Relaxed structures: BaAg2Pd

Biaxial strain was applied to BaAg2Pd in the (100) plane. Positive strain is tensile. Indices refer to the conventional cell of the ordered crystal (Cmcm). The atoms and the rest of the lattice relaxed, so that the only stress is the imposed one.

BaAg2Pd (Cmcm), relaxed in SG4 (VASP):
{"group": "Cmcm", "cell": {"a": 4.471, "b": 10.807, "c": 7.887}, "sites": [["Ag", "8f", 0, 0.3295, 0.5633], ["Ba", "4c", 0, 0.0547, 0.75], ["Pd", "4c", 0, 0.2249, 0.25]]}

BaAg2Pd (Cmcm), -1.6% biaxial strain in the (100) plane, relaxed in r2SCAN (VASP):
{"group": "Cmcm", "cell": {"a": 4.581, "b": 10.867, "c": 7.856}, "sites": [["Ag", "8f", 0, 0.3326, 0.563], ["Ba", "4c", 0, 0.0578, 0.75], ["Pd", "4c", 0, 0.221, 0.25]]}

BaAg2Pd (Cmcm), -1.6% biaxial strain in the (100) plane, relaxed in PBEsol (VASP):
{"group": "Cmcm", "cell": {"a": 4.519, "b": 10.638, "c": 7.757}, "sites": [["Ag", "8f", 0, 0.335, 0.5628], ["Ba", "4c", 0, 0.0581, 0.75], ["Pd", "4c", 0, 0.2215, 0.25]]}

BaAg2Pd (Cmcm), -1.6% biaxial strain in the (100) plane, relaxed in SG4 (VASP):
{"group": "Cmcm", "cell": {"a": 4.522, "b": 10.634, "c": 7.762}, "sites": [["Ag", "8f", 0, 0.3354, 0.5628], ["Ba", "4c", 0, 0.0582, 0.75], ["Pd", "4c", 0, 0.2217, 0.25]]}

BaAg2Pd (Cmcm), -0.8% biaxial strain in the (100) plane, relaxed in r2SCAN (VASP):
{"group": "Cmcm", "cell": {"a": 4.552, "b": 10.955, "c": 7.92}, "sites": [["Ag", "8f", 0, 0.3298, 0.5631], ["Ba", "4c", 0, 0.0562, 0.75], ["Pd", "4c", 0, 0.2224, 0.25]]}

BaAg2Pd (Cmcm), -0.8% biaxial strain in the (100) plane, relaxed in PBEsol (VASP):
{"group": "Cmcm", "cell": {"a": 4.492, "b": 10.724, "c": 7.82}, "sites": [["Ag", "8f", 0, 0.3319, 0.5631], ["Ba", "4c", 0, 0.0562, 0.75], ["Pd", "4c", 0, 0.2232, 0.25]]}

BaAg2Pd (Cmcm), -0.8% biaxial strain in the (100) plane, relaxed in SG4 (VASP):
{"group": "Cmcm", "cell": {"a": 4.496, "b": 10.72, "c": 7.825}, "sites": [["Ag", "8f", 0, 0.3322, 0.5631], ["Ba", "4c", 0, 0.0564, 0.75], ["Pd", "4c", 0, 0.2233, 0.25]]}

BaAg2Pd (Cmcm), +0.8% biaxial strain in the (100) plane, relaxed in r2SCAN (VASP):
{"group": "Cmcm", "cell": {"a": 4.498, "b": 11.132, "c": 8.048}, "sites": [["Ag", "8f", 0, 0.3253, 0.5632], ["Ba", "4c", 0, 0.0537, 0.75], ["Pd", "4c", 0, 0.2252, 0.25]]}

BaAg2Pd (Cmcm), +0.8% biaxial strain in the (100) plane, relaxed in PBEsol (VASP):
{"group": "Cmcm", "cell": {"a": 4.442, "b": 10.897, "c": 7.946}, "sites": [["Ag", "8f", 0, 0.3267, 0.5635], ["Ba", "4c", 0, 0.0532, 0.75], ["Pd", "4c", 0, 0.2264, 0.25]]}

BaAg2Pd (Cmcm), +0.8% biaxial strain in the (100) plane, relaxed in SG4 (VASP):
{"group": "Cmcm", "cell": {"a": 4.446, "b": 10.893, "c": 7.951}, "sites": [["Ag", "8f", 0, 0.3271, 0.5636], ["Ba", "4c", 0, 0.0532, 0.75], ["Pd", "4c", 0, 0.2267, 0.25]]}

BaAg2Pd (Cmcm), +1.6% biaxial strain in the (100) plane, relaxed in r2SCAN (VASP):
{"group": "Cmcm", "cell": {"a": 4.472, "b": 11.22, "c": 8.112}, "sites": [["Ag", "8f", 0, 0.3235, 0.5631], ["Ba", "4c", 0, 0.0527, 0.75], ["Pd", "4c", 0, 0.2267, 0.25]]}

BaAg2Pd (Cmcm), +1.6% biaxial strain in the (100) plane, relaxed in PBEsol (VASP):
{"group": "Cmcm", "cell": {"a": 4.418, "b": 10.984, "c": 8.009}, "sites": [["Ag", "8f", 0, 0.3247, 0.5636], ["Ba", "4c", 0, 0.0519, 0.75], ["Pd", "4c", 0, 0.2282, 0.25]]}

BaAg2Pd (Cmcm), +1.6% biaxial strain in the (100) plane, relaxed in SG4 (VASP):
{"group": "Cmcm", "cell": {"a": 4.422, "b": 10.98, "c": 8.014}, "sites": [["Ag", "8f", 0, 0.325, 0.5637], ["Ba", "4c", 0, 0.052, 0.75], ["Pd", "4c", 0, 0.2285, 0.25]]}

BaAg2Pd (Cmcm), +1.6% biaxial strain in the (100) plane, other dimensions held, relaxed in r2SCAN (VASP):
{"group": "Cmcm", "cell": {"a": 4.525, "b": 11.22, "c": 8.112}, "sites": [["Ag", "8f", 0, 0.3219, 0.5641], ["Ba", "4c", 0, 0.0525, 0.75], ["Pd", "4c", 0, 0.2262, 0.25]]}

BaAg2Pd (Cmcm), +1.6% biaxial strain in the (100) plane, other dimensions held, relaxed in PBEsol (VASP):
{"group": "Cmcm", "cell": {"a": 4.467, "b": 10.984, "c": 8.009}, "sites": [["Ag", "8f", 0, 0.323, 0.5646], ["Ba", "4c", 0, 0.0517, 0.75], ["Pd", "4c", 0, 0.2277, 0.25]]}

BaAg2Pd (Cmcm), +1.6% biaxial strain in the (100) plane, other dimensions held, relaxed in SG4 (VASP):
{"group": "Cmcm", "cell": {"a": 4.47, "b": 10.98, "c": 8.014}, "sites": [["Ag", "8f", 0, 0.3234, 0.5646], ["Ba", "4c", 0, 0.0517, 0.75], ["Pd", "4c", 0, 0.228, 0.25]]}
